Crystal record: MgTi2B6 (P6/mmm)

This crystal was modelled from MgSc2B6 (P6/mmm) by replacing Sc by Ti.

Our DFT code relaxed the cell in r2SCAN, with our DFT code's soft PAW datasets, plane waves to 500 eV, Gaussian smearing of 0.1 eV. A copy was also relaxed with the hybrid HSE06 (our DFT code) and PBEsol (our DFT code).

Computing times, on virtual CPUs of a shared AMD EPYC server
Method | k-points | One run
r2SCAN (our DFT code) | 7×7×9 | 19 s on 1 CPU
PBEsol (our DFT code) | 7×7×9 | 12 s on 1 CPU
r2SCAN+SOC (VASP) | 7×7×9 | not given
MS-B86bl (VASP) | 7×7×9 | not given
HSE06 (our DFT code) | 7×7×9 | 42 s on 4 CPUs
PBEsol+DMFT (w2dynamics) | 18×12×12 | not given
One run is the wall time to compute the 9-atom cell from scratch, at fixed geometry with those k-points, plus any analysis of its bands, orbitals and charges, which differs between methods. DMFT's k-points and times are for primitive cells, which can have fewer atoms, and one run covers its bands and all the iterations of its loop.

The resistivity is only the part that phonons cause in a perfect, ordered crystal, by the Boltzmann equation with harmonic phonons and no thermal expansion. In tests, half of 74 compounds measured 1.1 to 2 times r2SCAN's value, or 1.2 to 2.1 times PBEsol's, in part from their defects. A quarter measured more, carbides often several times as much, and a few about a third less than was computed. The mean over directions is the inverse of the mean conductivity, and is near a polycrystal's value. HSE06 tends to make a metal's bands too wide and its moments too large, so a GGA is often nearer to measurement.

The crystal is hexagonal (P6/mmm). Its primitive cell in POSCAR format:
MgTi2B6
1.0
5.2739 0 0
-2.6369 4.5673 0
0 0 3.2795
B Mg Ti
6 1 2
Direct
0.336 0 0.5
0.664 0 0.5
0.336 0.336 0.5
0.664 0.664 0.5
0 0.336 0.5
0 0.664 0.5
0 0 0
0.3333 0.6667 0
0.6667 0.3333 0

Property | Method and value
Formation energy (eV/atom) | r2SCAN gives −0.760, HSE06 gives −0.765, PBEsol gives −0.748
Volume per atom (Å³) | r2SCAN gives 8.78, HSE06 gives 8.67, PBEsol gives 8.65
Resistivity from phonons at 300 K (mean over directions), in μΩ cm | r2SCAN gives 10.8, PBEsol gives 9.8
Bulk modulus (GPa) | HSE06 gives 230, PBEsol gives 224

It has no band gap in r2SCAN, and the states at the Fermi level are mainly Ti d. It has none in HSE06 either. Dynamical mean-field theory (PBEsol+DMFT in w2dynamics; U = 3.7 eV and J = 0.57 eV on Ti d) describes the paramagnet at 600 K. Such results depend on U and J. The paramagnet is a Fermi liquid. It has a mass enhancement of 1.1 and no large unscreened d moment.

At 0 K, r2SCAN finds no imaginary vibration in a supercell of 144 atoms.